K3BrI2 (P4/mmm)

K3BrI2 was modelled from Cs3BrI2 (P4/mmm; itself made from CsI by substitution) by replacing Cs by K.

How was it computed?
Structure relaxed by PBEsol in the program VASP. Also run on that structure: the hybrid HSE06@PBE (GPAW). Relaxed separately: the machine-learned potential PET-OMAD-S.

A machine-learned potential finds that this structure, once disturbed, distorts and gains at least 53 meV per atom. The HSE06@PBE k-mesh misses a band edge, which was reached by a step of 0.09 eV along the PBEsol bands. Spin-orbit coupling is left out of the properties listed below, though the crystal holds I. The formation energy's elemental references include the Br2 molecule and the I2 molecule.

Where are the atoms?
{"space_group": "P4/mmm (No. 123)", "abc_angstrom": [4.14, 4.14, 12.414], "angles": [90, 90, 90], "sites": [["Br", "1c", 0.5, 0.5, 0], ["I", "2h", 0.5, 0.5, 0.3285], ["K", "2g", 0, 0, 0.1564], ["K", "1b", 0, 0, 0.5]]}

What does the calculation predict?
Property | PBEsol | HSE06@PBE | PET-OMAD-S
Band gap (eV) | 3.16 | 4.20 | n/a
Formation energy (eV/atom) | −1.643 | n/a | −1.620
Volume per atom (Å³) | 35.47 | n/a | 35.36
Mean static permittivity | 9.7 | n/a | n/a
Bulk modulus (GPa) | 16 | n/a | 15

In PBEsol the gap is indirect; the valence edge is mainly I p; the conduction edge is mainly K s, I s and Br s.

What is known of its stability?
At 0 K, PBEsol finds no imaginary vibration at the zone centre.

Computing times, on virtual CPUs of a shared server
Method | k-points | One run
PBEsol (VASP) | 6×6×2 | not given
r2SCAN (GPAW) | 6×6×2 | 3.3 min on 2 CPUs
HSE06@PBE (GPAW) | 3×3×1 | 21 s on 2 CPUs
PET-OMAD-S | n/a | under 1 s on 1 CPU
One run is the wall time to compute the 6-atom cell from scratch, at fixed geometry with those k-points, plus any analysis of its bands, orbitals and charges, which differs between methods.